Crystal record: Na2AlFeO4 (P2/m)

This crystal was derived from Na2TlFeO4 (P2/m) by replacing Tl by Al.

The geometry is from r2SCAN (VASP, 520 eV cutoff) under symmetry constraints. Single-point runs followed with the hybrid HSE06 (VASP). Values from PBEsol (VASP) and the machine-learned potential MACE-MPA-0 follow a separate relaxation.

Computing times, on virtual CPUs of a shared AMD EPYC server
Method | k-points | One run
r2SCAN (VASP) | 5×5×5 | not given
PBEsol (VASP) | 5×5×5 | not given
HSE06 (VASP) | 3×3×3 | not given
MACE-MPA-0 | n/a | under 1 s on 1 CPU
PBEsol+DMFT (w2dynamics) | 12×8×6 | 6.7 min on 8 CPUs
One run is the wall time to compute the 16-atom cell from scratch, at fixed geometry with those k-points, plus any analysis of its bands, orbitals and charges, which differs between methods. DMFT's k-points and times are for primitive cells, which can have fewer atoms, and one run covers its bands and all the iterations of its loop.

Bulk Na2AlFeO4 was computed with one antiparallel order, which can lower its symmetry. At its relaxed geometry under PBEsol, the parallel order ends about 80 meV per magnetic atom higher, and no other order was tried.

Band gap (eV): r2SCAN gives 1.44, HSE06 gives 3.43, PBEsol gives 0.30
Formation energy (eV/atom): r2SCAN gives −2.293, PBEsol gives −2.005
Volume per atom (Å³): r2SCAN gives 9.94, PBEsol gives 10.02, MACE-MPA-0 gives 10.48
Bulk modulus (GPa): MACE-MPA-0 gives 118

In r2SCAN the gap is direct; the valence edge is mainly O p and Fe d; the conduction edge is mainly Fe d. Dynamical mean-field theory (PBEsol+DMFT in w2dynamics; U = 7.2 eV and J = 0.82 eV on Fe d; a static U of 8 eV on O p) describes the paramagnet at 600 K. Such results depend on U and J, and a gap is typically 0.6 eV off. The paramagnet is an insulator, whose states are 42% Fe d just below the gap and 97% just above. It has a gap of about 4.2 eV and unscreened d moments of up to 4.7 μB.

At 0 K, MACE-MPA-0 finds no imaginary vibration at the zone centre.

{"space_group": "P2/m (No. 10)", "abc_angstrom": [5.109, 2.945, 5.552], "angles": [90, 107.75, 90], "sites": [["O", "2m", 0.2199, 0, 0.6937], ["O", "2n", 0.2534, 0.5, 0.3021], ["Na", "1a", 0, 0, 0], ["Na", "1e", 0.5, 0.5, 0], ["Fe", "1g", 0.5, 0, 0.5], ["Al", "1f", 0, 0.5, 0.5]]}

Na has 6 O at 2.31 to 2.38 Å; Al has 6 O at 1.94 to 1.96 Å; Fe has 6 O at 2.03 to 2.04 Å.